Computed properties of LuBiAl2O6 (P4/mmm)

LuBiAl2O6 was modelled from LaYAl2O6 (P4/mmm; itself made from LaAlO3 by substitution) by replacing Y by Bi, then replacing La by Lu.

How was it computed?
LDA: plane-wave DFT (VASP), gave the structure
HSE06: hybrid DFT (our DFT code), at the LDA geometry
MACE-MPA-0: machine-learned potential, relaxed for itself

Computing times, on virtual CPUs of a shared Intel Xeon (Granite Rapids) server
Method | k-points | One run
LDA (VASP) | 9×9×5 | not given
SCAN (GPAW) | 9×9×5 | 3.3 min on 8 CPUs
HSE06 (our DFT code) | 5×5×3 | not given
MACE-MPA-0 | n/a | under 1 s on 1 CPU
One run is the wall time to compute the 10-atom cell from scratch, at fixed geometry with those k-points, plus any analysis of its bands, orbitals and charges, which differs between methods.

A machine-learned potential finds that this structure, once disturbed, distorts and gains at least 143 meV per atom. The HSE06 k-mesh misses a band edge, which was reached by a step of 0.29 eV along the LDA bands. Spin-orbit coupling is left out of the properties listed below, though the crystal holds Bi. LDA (VASP): With the Lu_3 pseudopotential, Lu's bonds to O and F come out up to about 1% shorter than in all-electron runs with the same functional, and volumes up to 4% smaller.

What does the calculation predict?
Property | Method and value
Band gap (eV) | LDA gives 2.50, HSE06 gives 3.95
Formation energy (eV/atom) | LDA gives −3.033, MACE-MPA-0 gives −2.723
Volume per atom (Å³) | LDA gives 9.87, MACE-MPA-0 gives 10.44
Bulk modulus (GPa) | MACE-MPA-0 gives 190
Harmonic-mean electron mass (m_e) | LDA gives 0.329
Shear modulus (GPa) | MACE-MPA-0 gives 116

In LDA the gap is indirect; the valence edge is mainly O p.

What is known of its stability?
At 0 K, LDA in our DFT code finds it unstable, with imaginary vibration at the zone centre (down to 146i cm⁻¹).

Where are the atoms?
The crystal is tetragonal (P4/mmm). Its primitive cell in POSCAR format:
LuBiAl2O6
1.0
3.6653 0 0
0 3.6653 0
0 0 7.3438
O Al Bi Lu
6 2 1 1
Direct
0.5 0 0.7394
0 0.5 0.7394
0 0 0
0.5 0 0.2606
0 0.5 0.2606
0 0 0.5
0 0 0.7446
0 0 0.2554
0.5 0.5 0
0.5 0.5 0.5

Al has 6 O at 1.80 to 1.88 Å.